Relaxed structures: SnSi4C5

In SnSi4C5, every Sn atom was replaced by Ge, Zr, Ta or Pb. Each began in the structure of SnSi4C5, and the atoms and the lattice relaxed within its symmetry.

ZrSi4C5 (P3m1), unstable to distortion according to a learned potential, relaxed in PBEsol (VASP):
{"group": "P3m1", "cell": {"a": 3.154, "c": 13.251}, "sites": [["C", "1a", 0, 0, 0.0501], ["C", "1a", 0, 0, 0.4283], ["C", "1b", "1/3", "2/3", 0.2393], ["C", "1b", "1/3", "2/3", 0.8613], ["C", "1c", "2/3", "1/3", 0.6741], ["Si", "1a", 0, 0, 0.1943], ["Si", "1b", "1/3", "2/3", 0.005], ["Si", "1b", "1/3", "2/3", 0.3841], ["Si", "1c", "2/3", "1/3", 0.8156], ["Zr", "1a", 0, 0, 0.5979]]}

TaSi4C5 (P3m1), relaxed in PBEsol (VASP):
{"group": "P3m1", "cell": {"a": 3.125, "c": 13.113}, "sites": [["C", "1a", 0, 0, 0.05], ["C", "1a", 0, 0, 0.4328], ["C", "1b", "1/3", "2/3", 0.2416], ["C", "1b", "1/3", "2/3", 0.8588], ["C", "1c", "2/3", "1/3", 0.6683], ["Si", "1a", 0, 0, 0.1959], ["Si", "1b", "1/3", "2/3", 0.0044], ["Si", "1b", "1/3", "2/3", 0.3883], ["Si", "1c", "2/3", "1/3", 0.8129], ["Ta", "1a", 0, 0, 0.597]]}

PbSi4C5 (P3m1), relaxed in PBEsol (VASP):
{"group": "P3m1", "cell": {"a": 3.197, "c": 13.253}, "sites": [["C", "1a", 0, 0, 0.0502], ["C", "1a", 0, 0, 0.4259], ["C", "1b", "1/3", "2/3", 0.2395], ["C", "1b", "1/3", "2/3", 0.8618], ["C", "1c", "2/3", "1/3", 0.6777], ["Pb", "1a", 0, 0, 0.5987], ["Si", "1a", 0, 0, 0.1932], ["Si", "1b", "1/3", "2/3", 0.0043], ["Si", "1b", "1/3", "2/3", 0.3828], ["Si", "1c", "2/3", "1/3", 0.8159]]}

GeSi4C5 (P3m1), held on the lattice of SnSi4C5, relaxed in PBEsol (VASP):
{"group": "P3m1", "cell": {"a": 3.175, "c": 13.069}, "sites": [["C", "1a", 0, 0, 0.0494], ["C", "1a", 0, 0, 0.4448], ["C", "1b", "1/3", "2/3", 0.2475], ["C", "1b", "1/3", "2/3", 0.8522], ["C", "1c", "2/3", "1/3", 0.6562], ["Ge", "1a", 0, 0, 0.6013], ["Si", "1a", 0, 0, 0.1983], ["Si", "1b", "1/3", "2/3", 0.0006], ["Si", "1b", "1/3", "2/3", 0.3964], ["Si", "1c", "2/3", "1/3", 0.8033]]}
